Crystal record: Cu6Pd2Sn3Sb (Pmm2)

Cu6Pd2Sn3Sb was derived from Ni6In2Sn3Sb (Pmm2; itself made from Ni2InSn by substitution) by replacing In by Pd, then replacing Ni by Cu.

The geometry is from PBEsol (our DFT code, 420 eV cutoff) under symmetry constraints. Values from the hybrid HSE06 (our DFT code) and the machine-learned potential MACE-MPA-0 follow a separate relaxation.

Computing times, on virtual CPUs of a shared AMD EPYC server
Method | k-points | One run
PBEsol (our DFT code) | 7×6×4 | 1.7 min on 1 CPU
r2SCAN (GPAW) | 7×6×4 | not given
HSE06 (our DFT code) | 7×6×4 | 96 s on 8 CPUs
MACE-MPA-0 | n/a | under 1 s on 1 CPU
One run is the wall time to compute the 12-atom cell from scratch, at fixed geometry with those k-points, plus any analysis of its bands, orbitals and charges, which differs between methods.

A machine-learned potential finds that this structure, once disturbed, distorts and gains at least 41 meV per atom. HSE06 tends to make a metal's bands too wide and its moments too large, so a GGA is often nearer to measurement. The density of states is a broadened average over interpolated bands, and can be 20% or more from the value at the Fermi level itself.

{"space_group": "Pmm2 (No. 25)", "abc_angstrom": [4.451, 5.104, 8.995], "angles": [90, 90, 90], "sites": [["Cu", "1b", 0, 0.5, 0.4971], ["Cu", "1a", 0, 0, 0.9959], ["Cu", "2g", 0, 0.2566, 0.2505], ["Cu", "2g", 0, 0.2443, 0.7499], ["Pd", "1d", 0.5, 0.5, 0.3377], ["Pd", "1c", 0.5, 0, 0.8396], ["Sn", "1d", 0.5, 0.5, 0.666], ["Sn", "1b", 0, 0.5, 0.9968], ["Sn", "1a", 0, 0, 0.4984], ["Sb", "1c", 0.5, 0, 0.1679]]}

Property | Method and value
Formation energy (eV/atom) | PBEsol gives −0.015, HSE06 gives −0.048, MACE-MPA-0 gives −0.024
Volume per atom (Å³) | PBEsol gives 17.03, HSE06 gives 17.62, MACE-MPA-0 gives 17.80
Density of states within 0.4 eV of E_F (states/eV per atom) | PBEsol gives 0.40, HSE06 gives 0.32

It has no band gap in PBEsol. It has none in HSE06 either.

At 0 K, MACE-MPA-0 finds a vibration that is very soft or unstable.